Computed properties of CsKH2Br4 (I422)

This crystal was built from CsKH2Cl4 (I422) by replacing Cl by Br.

Method
Our DFT code relaxed the cell in HSE06, with our DFT code's soft PAW datasets, plane waves to 420 eV, Gaussian smearing of 0.02 eV. A copy was also relaxed with r2SCAN (our DFT code) and r2SCAN+SOC (our DFT code).

Computing times, on virtual CPUs of a shared AMD EPYC server
Method | k-points | One run
HSE06 (our DFT code) | 5×5×5 | 97 s on 2 CPUs
r2SCAN (our DFT code) | 5×5×5 | 46 s on 1 CPU
r2SCAN+SOC (our DFT code) | 5×5×5 | 1.7 min on 1 CPU
OFR2 (VASP) | 5×5×5 | not given
r2SCANh (VASP) | 3×3×3 | not given
HSE06+BSE (VASP) | 4×4×4 | not given
One run is the wall time to compute the 8-atom cell from scratch, at fixed geometry with those k-points, plus any analysis of its bands, orbitals and charges, which differs between methods. Semilocal runs correct the energies, forces and stresses of r2SCANh (VASP) for a coarse k-mesh, and a single run's time leaves them out. The time of a method with +BSE in its name includes its semilocal bands and screening, but not the run whose gap it borrows.

The formation energy's elemental references include the Br2 molecule.

Structure
data_CsKH2Br4
_symmetry_space_group_name_H-M 'I422'
_symmetry_Int_Tables_number 97
_cell_length_a 7.656
_cell_length_b 7.656
_cell_length_c 9.014
_cell_angle_alpha 90
_cell_angle_beta 90
_cell_angle_gamma 90
loop_
_atom_site_label
_atom_site_fract_x
_atom_site_fract_y
_atom_site_fract_z
H1 0 0.5 0.25
Br1 0.343 0.157 0.25
K1 0 0 0.5
Cs1 0 0 0

Properties
Property | Method and value
Band gap (eV) | HSE06 gives 5.47, r2SCAN gives 5.11, r2SCAN+SOC gives 4.94
Formation energy (eV/atom) | HSE06 gives −1.143, r2SCAN gives −1.248, r2SCAN+SOC gives −1.246
Volume per atom (Å³) | HSE06 gives 33.02, r2SCAN gives 31.95, r2SCAN+SOC gives 31.95
Harmonic-mean electron mass (m_e) | r2SCAN gives 0.376, r2SCAN+SOC gives 0.376

In HSE06 the gap is direct. LDA in the program Quantum ESPRESSO disagrees on the volume per atom, giving 28.14 Å³. Local-orbital LDA in the program CP2K disagrees on the volume per atom, giving 28.76 Å³. Excitons were added by the Bethe-Salpeter equation (HSE06+BSE, in VASP), on PBEsol bands moved rigidly to the gap of HSE06. The equation's k-mesh and limited bands can put its refractive index 5% off, or 10% near the absorption edge. HSE06's gap is often 1 to 3 eV too narrow in a wide-gap crystal, and about 1 eV in a thin film, which puts the excitons too low by as much, and an index up to 15% too high. In HSE06+BSE, the mean refractive index at 589 nm is 1.88. The cohesive energies that follow leave out zero-point motion and spin-orbit coupling. Auxiliary-field quantum Monte Carlo (AFQMC, in our DFT code with VASP) gives a cohesive energy of 2.65 ± 0.08 eV/atom at the HSE06 geometry, while PBEsol gives 2.65, r2SCAN gives 2.59, Hartree-Fock gives 1.77 and the RPA on Hartree-Fock's orbitals gives 2.43.

Stability
At 0 K, HSE06 finds no imaginary vibration at the zone centre, though the machine-learned potential SevenNet-0+D3(BJ) finds it unstable, with imaginary vibration at the zone centre (down to 488i cm⁻¹).